TiMoCu6 (P-6m2)

TiMoCu6 was modelled from NbMoCu6 (P-6m2; itself made from TaMoCo6 by substitution) by replacing Nb by Ti.

r2SCAN: meta-GGA DFT (VASP), gave the structure
PBEsol: plane-wave DFT (GPAW), relaxed for itself
PET-MAD-S 1.6: machine-learned potential, relaxed for itself
LDA (VWN): all-electron DFT (FLEUR), at the r2SCAN geometry

Computing times, on virtual CPUs of a shared Intel Xeon server
Method | k-points | One run
r2SCAN (VASP) | 8×8×8 | not given
PBEsol (GPAW) | 8×8×8 | 2.9 min on 2 CPUs
LDA (VWN) (FLEUR) | 8×8×8 | not given
r2SCAN+rVV10 (VASP) | 8×8×8 | not given
PET-MAD-S 1.6 | n/a | under 1 s on 1 CPU
One run is the wall time to compute the 8-atom cell from scratch, at fixed geometry with those k-points, plus any analysis of its bands, orbitals and charges, which differs between methods.

A machine-learned potential finds that this structure, once disturbed, distorts and gains at least 20 meV per atom. The density of states is a broadened average over interpolated bands, and can be 20% or more from the value at the Fermi level itself.

The crystal is hexagonal (P-6m2). Its primitive cell in extended XYZ format, in Å:
8
Lattice="5.3327 0 0 -2.6663 4.6182 0 0 0 4.1437" pbc="T T T"
Cu 1.396 2.273 0
Cu 2.666 0.073 0
Cu 3.936 2.273 0
Cu 3.99 0.775 2.072
Cu 2.666 3.068 2.072
Cu 1.342 0.775 2.072
Ti 0 3.079 2.072
Mo 0 0 0

At 0 K, PET-MAD-S 1.6 finds almost no stiffness against one strain. In r2SCAN it is unstable against its elements.

Property | r2SCAN | PBEsol | PET-MAD-S 1.6 | LDA (VWN)
Formation energy (eV/atom) | 0.167 | 0.144 | 0.161 | n/a
Volume per atom (Å³) | 12.76 | 12.63 | 12.67 | n/a
Density of states at E_F (states/eV per atom) | 0.78 | 0.85 | n/a | 0.87

It has no band gap in r2SCAN, and the states at the Fermi level are mainly Cu d, Ti d and Mo d.